ScYAg6 (R-3m)

This crystal was derived from ErYAg6 (R-3m; itself made from YAg3 by substitution) by replacing Er by Sc.

VASP relaxed the cell in PBEsol, with PBE PAW potentials (Sc_sv, Y_sv, Ag), a 500 eV cutoff, Gaussian smearing of 0.1 eV. A copy was also relaxed with the machine-learned potential SevenNet-l3i5.

Computing times, on virtual CPUs of a shared server
Method | k-points | One run
PBEsol (VASP) | 10×10×10 | 94 s on 16 CPUs
SevenNet-l3i5 | n/a | under 1 s on 1 CPU
One run is the wall time to compute the 8-atom cell from scratch, at fixed geometry with those k-points, plus any analysis of its bands, orbitals and charges, which differs between methods.

A machine-learned potential finds that this structure, once disturbed, distorts and gains at least 47 meV per atom. The density of states is a broadened average over interpolated bands, and can be 20% or more from the value at the Fermi level itself.

Formation energy (eV/atom): PBEsol gives −0.211, SevenNet-l3i5 gives −0.202
Volume per atom (Å³): PBEsol gives 18.61, SevenNet-l3i5 gives 20.04
Density of states at E_F (states/eV per atom): PBEsol gives 0.64

It has no band gap in PBEsol.

At 0 K, SevenNet-l3i5 finds almost no stiffness against one strain.

data_ScYAg6
_symmetry_space_group_name_H-M 'R-3m'
_symmetry_Int_Tables_number 166
_cell_length_a 4.715
_cell_length_b 4.715
_cell_length_c 23.2
_cell_angle_alpha 90
_cell_angle_beta 90
_cell_angle_gamma 120
loop_
_atom_site_label
_atom_site_fract_x
_atom_site_fract_y
_atom_site_fract_z
Y1 0 0 0
Ag1 0 0 0.3793
Ag2 0 0 0.128
Ag3 0 0 0.2502
Sc1 0 0 0.5